Computed properties of Ir4Mn3Al (Im-3m)

Ir4Mn3Al was built from NiAl (Pm-3m) by replacing 75% of the Al by Mn in an ordered pattern, then replacing Ni by Ir.

Our DFT code relaxed the cell in PBEsol, with our DFT code's soft PAW datasets, plane waves to 420 eV, Gaussian smearing of 0.1 eV. A copy was also relaxed with the machine-learned potential MACE-MPA-0, r2SCAN (our DFT code) and optB88-vdW (VASP).

Computing times, on virtual CPUs of a shared Intel Xeon (Granite Rapids) server
Method | k-points | One run
PBEsol (our DFT code) | 9×9×9 | 2 min on 1 CPU
optB88-vdW (VASP) | 9×9×9 | not given
r2SCAN (our DFT code) | 9×9×9 | 2.1 min on 1 CPU
MACE-MPA-0 | n/a | under 1 s on 1 CPU
One run is the wall time to compute the 8-atom cell from scratch, at fixed geometry with those k-points, plus any analysis of its bands, orbitals and charges, which differs between methods.

The density of states is a broadened average over interpolated bands, and can be 20% or more from the value at the Fermi level itself. The formation energy's elemental references include antiferromagnetic fcc Mn. The spins were started parallel, and another order may lie lower.

Property | Method and value
Formation energy (eV/atom) | PBEsol gives −0.285, MACE-MPA-0 gives −0.403, r2SCAN gives −0.575
Spin moment per atom (μB) | PBEsol gives 1.49, r2SCAN gives 1.50, optB88-vdW gives 1.49
Volume per atom (Å³) | PBEsol gives 13.46, MACE-MPA-0 gives 14.03, r2SCAN gives 13.76, optB88-vdW gives 13.95
Bulk modulus (GPa) | PBEsol gives 253, MACE-MPA-0 gives 251
Density of states at E_F (states/eV per atom) | PBEsol gives 0.65, r2SCAN gives 0.62, optB88-vdW gives 0.68
Shear modulus (GPa) | PBEsol gives 89, MACE-MPA-0 gives 83

It has no band gap in PBEsol, and the states at the Fermi level are mainly Ir d and Mn d.

At 0 K, PBEsol finds no imaginary vibration at the zone centre.

The crystal is cubic (Im-3m). Its primitive cell in POSCAR format:
Ir4Mn3Al
1.0
-2.9967 2.9967 2.9967
2.9967 -2.9967 2.9967
2.9967 2.9967 -2.9967
Mn Al Ir
3 1 4
Direct
0.5 0.5 0.5
0.5 0 0
0 0.5 0
0 0 0.5
0 0 0
0 0.5 0.5
0.5 0.5 0
0.5 0 0.5